Crystal record: CsPbIF2 (P4/mmm)

This crystal was modelled from CsPbCl3 (Pm-3m) by replacing 33.3% of the Cl by I in an ordered pattern, then replacing Cl by F.

r2SCAN: meta-GGA DFT (VASP), gave the structure
HSE06@PBE: hybrid DFT (GPAW), at the r2SCAN geometry
PBE: plane-wave DFT (Quantum ESPRESSO), relaxed for itself

Computing times, on virtual CPUs of a shared server
Method | k-points | One run
r2SCAN (VASP) | 4×4×4 | not given
r2SCAN (GPAW) | 4×4×4 | 1.8 min on 2 CPUs
PBE (Quantum ESPRESSO) | 4×4×4 | not given
r2SCAN+D3(BJ) (GPAW) | 4×4×4 | 2.3 min on 2 CPUs
HSE06@PBE (GPAW) | 2×2×2 | 18 s on 2 CPUs
One run is the wall time to compute the 5-atom cell from scratch, at fixed geometry with those k-points, plus any analysis of its bands, orbitals and charges, which differs between methods.

A machine-learned potential finds that this structure, once disturbed, distorts and gains at least 124 meV per atom. Spin-orbit coupling is left out of the properties listed below, though the crystal holds I and Pb. The formation energy's elemental references include the I2 molecule.

data_CsPbIF2
_symmetry_space_group_name_H-M 'P4/mmm'
_symmetry_Int_Tables_number 123
_cell_length_a 5.025
_cell_length_b 5.025
_cell_length_c 6.448
_cell_angle_alpha 90
_cell_angle_beta 90
_cell_angle_gamma 90
loop_
_atom_site_label
_atom_site_fract_x
_atom_site_fract_y
_atom_site_fract_z
I1 0.5 0.5 0
F1 0 0.5 0.5
Cs1 0 0 0
Pb1 0.5 0.5 0.5

Cs has 4 I at 3.55 Å; Pb has 4 F at 2.51 and 2 I at 3.22 Å.

At 0 K, PBE finds it unstable, with imaginary vibration at the zone centre (down to 144i cm⁻¹).

Property | r2SCAN | HSE06@PBE | PBE
Band gap (eV) | 2.48 | 3.00 | 2.19
Formation energy (eV/atom) | −2.091 | n/a | −1.934
Volume per atom (Å³) | 32.57 | n/a | 33.55
Bulk modulus (GPa) | n/a | n/a | 25
Harmonic-mean electron mass (m_e) | 0.243 | n/a | 0.257
Harmonic-mean hole mass (m_e) | 0.28 | n/a | 0.30

In r2SCAN the gap is direct; the valence edge is mainly F p, Pb s and I p; the conduction edge is mainly Pb p.